Relaxed structures: VTaC2

Biaxial strain was applied to VTaC2 in the (0001) plane. Positive strain is tensile. Indices refer to the conventional cell of the ordered crystal (R-3m). On the cubic axes of the simpler crystal in which V and Ta aren't told apart, (0001) is of the type {111}. The atoms and the rest of the lattice relaxed, so that the only stress is the imposed one.

VTaC2 (R-3m), -0.5% biaxial strain in the (0001) plane, relaxed in PBE (Quantum ESPRESSO):
{"group": "R-3m", "cell": {"a": 3.061, "c": 14.916}, "sites": [["C", "6c", 0, 0, 0.2542], ["Ta", "3b", 0, 0, 0.5], ["V", "3a", 0, 0, 0]]}

VTaC2 (R-3m), +0.5% biaxial strain in the (0001) plane, relaxed in PBE (Quantum ESPRESSO):
{"group": "R-3m", "cell": {"a": 3.091, "c": 14.826}, "sites": [["C", "6c", 0, 0, 0.254], ["Ta", "3b", 0, 0, 0.5], ["V", "3a", 0, 0, 0]]}

VTaC2 (R-3m), +1% biaxial strain in the (0001) plane, relaxed in PBE (Quantum ESPRESSO):
{"group": "R-3m", "cell": {"a": 3.107, "c": 14.782}, "sites": [["C", "6c", 0, 0, 0.2538], ["Ta", "3b", 0, 0, 0.5], ["V", "3a", 0, 0, 0]]}

VTaC2 (R-3m), +1% biaxial strain in the (0001) plane, other dimensions held, relaxed in PBE (Quantum ESPRESSO):
{"group": "R-3m", "cell": {"a": 3.107, "c": 14.871}, "sites": [["C", "6c", 0, 0, 0.2538], ["Ta", "3b", 0, 0, 0.5], ["V", "3a", 0, 0, 0]]}
